Relaxed structures: Te

In pure Te, one Te atom in 64 was replaced by In or Sb. All runs used one cell of 64 atoms, in which the atoms and the lattice relaxed.

Te (Pm-3m), relaxed in SOGGA (VASP):
{"group": "Pm-3m", "cell": {"a": 3.133}, "sites": [["Te", "1a", 0, 0, 0]]}

In substituting for Te in Te (Pm-3m), 1 in 64, relaxed in r2SCAN (our DFT code) (doubtful: the k-mesh, or the interpolation on it, may be too coarse):
{"group": "R-3m", "cell": {"a": 18.029, "c": 22.091}, "sites": [["In", "3a", 0, 0, 0], ["Te", "3b", 0, 0, 0.5], ["Te", "6c", 0, 0, 0.2477], ["Te", "9d", 0, 0.5, 0.5], ["Te", "9e", 0, 0.5, 0], ["Te", "18f", 0, 0.246, 0], ["Te", "18g", 0, 0.2524, 0.5], ["Te", "18h", 0.0031, 0.5015, 0.7492], ["Te", "18h", 0.0794, 0.1588, 0.9207], ["Te", "18h", 0.082, 0.1639, 0.1639], ["Te", "18h", 0.0841, 0.1682, 0.6683], ["Te", "18h", 0.0842, 0.1684, 0.4158], ["Te", "36i", 0.0028, 0.2514, 0.7514]]}

In substituting for Te in Te (Pm-3m), 1 in 64, relaxed in PBEsol (our DFT code):
{"group": "R-3m", "cell": {"a": 17.805, "c": 21.824}, "sites": [["In", "3a", 0, 0, 0], ["Te", "3b", 0, 0, 0.5], ["Te", "6c", 0, 0, 0.2485], ["Te", "9d", 0, 0.5, 0.5], ["Te", "9e", 0, 0.5, 0], ["Te", "18f", 0, 0.2476, 0], ["Te", "18g", 0, 0.2513, 0.5], ["Te", "18h", 0.0019, 0.5009, 0.7496], ["Te", "18h", 0.0806, 0.1612, 0.9194], ["Te", "18h", 0.0825, 0.165, 0.165], ["Te", "18h", 0.0838, 0.1675, 0.6675], ["Te", "18h", 0.0838, 0.1675, 0.4162], ["Te", "36i", 0.0016, 0.2508, 0.7508]]}

In substituting for Te in Te (Pm-3m), 1 in 64, relaxed in r2SCAN+rVV10 (our DFT code) (doubtful: the k-mesh, or the interpolation on it, may be too coarse):
{"group": "R-3m", "cell": {"a": 17.936, "c": 21.96}, "sites": [["In", "3a", 0, 0, 0], ["Te", "3b", 0, 0, 0.5], ["Te", "6c", 0, 0, 0.2482], ["Te", "9d", 0, 0.5, 0.5], ["Te", "9e", 0, 0.5, 0], ["Te", "18f", 0, 0.2464, 0], ["Te", "18g", 0, 0.2519, 0.5], ["Te", "18h", 0.0026, 0.5013, 0.7493], ["Te", "18h", 0.0795, 0.1591, 0.9204], ["Te", "18h", 0.0822, 0.1644, 0.1644], ["Te", "18h", 0.084, 0.168, 0.6679], ["Te", "18h", 0.084, 0.1681, 0.416], ["Te", "36i", 0.0025, 0.2513, 0.7512]]}

Sb substituting for Te in Te (Pm-3m), 1 in 64, relaxed in r2SCAN (our DFT code):
{"group": "R-3m", "cell": {"a": 18.044, "c": 22.101}, "sites": [["Sb", "3a", 0, 0, 0], ["Te", "3b", 0, 0, 0.5], ["Te", "6c", 0, 0, 0.2491], ["Te", "9d", 0, 0.5, 0.5], ["Te", "9e", 0, 0.5, 0], ["Te", "18f", 0, 0.2484, 0], ["Te", "18g", 0, 0.251, 0.5], ["Te", "18h", 0.0012, 0.5006, 0.7497], ["Te", "18h", 0.0812, 0.1623, 0.9188], ["Te", "18h", 0.0828, 0.1656, 0.1656], ["Te", "18h", 0.0837, 0.1673, 0.6673], ["Te", "18h", 0.0838, 0.1676, 0.4162], ["Te", "36i", 0.0014, 0.2507, 0.7507]]}

Sb substituting for Te in Te (Pm-3m), 1 in 64, relaxed in PBEsol (our DFT code):
{"group": "R-3m", "cell": {"a": 17.824, "c": 21.837}, "sites": [["Sb", "3a", 0, 0, 0], ["Te", "3b", 0, 0, 0.5], ["Te", "6c", 0, 0, 0.2494], ["Te", "9d", 0, 0.5, 0.5], ["Te", "9e", 0, 0.5, 0], ["Te", "18f", 0, 0.249, 0], ["Te", "18g", 0, 0.2506, 0.5], ["Te", "18h", 0.0007, 0.5004, 0.7499], ["Te", "18h", 0.0818, 0.1635, 0.9183], ["Te", "18h", 0.083, 0.166, 0.166], ["Te", "18h", 0.0835, 0.1671, 0.6671], ["Te", "18h", 0.0836, 0.1672, 0.4164], ["Te", "36i", 0.0008, 0.2504, 0.7504]]}

Sb substituting for Te in Te (Pm-3m), 1 in 64, relaxed in SOGGA (VASP):
{"group": "R-3m", "cell": {"a": 17.719, "c": 21.703}, "sites": [["Sb", "3a", 0, 0, 0], ["Te", "3b", 0, 0, 0.5], ["Te", "6c", 0, 0, 0.2495], ["Te", "9d", 0, 0.5, 0.5], ["Te", "9e", 0, 0.5, 0], ["Te", "18f", 0, 0.2491, 0], ["Te", "18g", 0, 0.2505, 0.5], ["Te", "18h", 0.0007, 0.5003, 0.7498], ["Te", "18h", 0.0818, 0.1636, 0.9182], ["Te", "18h", 0.083, 0.1661, 0.1661], ["Te", "18h", 0.0835, 0.167, 0.667], ["Te", "18h", 0.0836, 0.1671, 0.4164], ["Te", "36i", 0.0007, 0.2503, 0.7504]]}

Sb substituting for Te in Te (Pm-3m), 1 in 64, relaxed in r2SCAN+rVV10 (our DFT code):
{"group": "R-3m", "cell": {"a": 17.949, "c": 21.984}, "sites": [["Sb", "3a", 0, 0, 0], ["Te", "3b", 0, 0, 0.5], ["Te", "6c", 0, 0, 0.2493], ["Te", "9d", 0, 0.5, 0.5], ["Te", "9e", 0, 0.5, 0], ["Te", "18f", 0, 0.2487, 0], ["Te", "18g", 0, 0.2508, 0.5], ["Te", "18h", 0.001, 0.5005, 0.7497], ["Te", "18h", 0.0813, 0.1626, 0.9187], ["Te", "18h", 0.0829, 0.1658, 0.1658], ["Te", "18h", 0.0836, 0.1672, 0.6672], ["Te", "18h", 0.0837, 0.1674, 0.4163], ["Te", "36i", 0.0012, 0.2506, 0.7506]]}
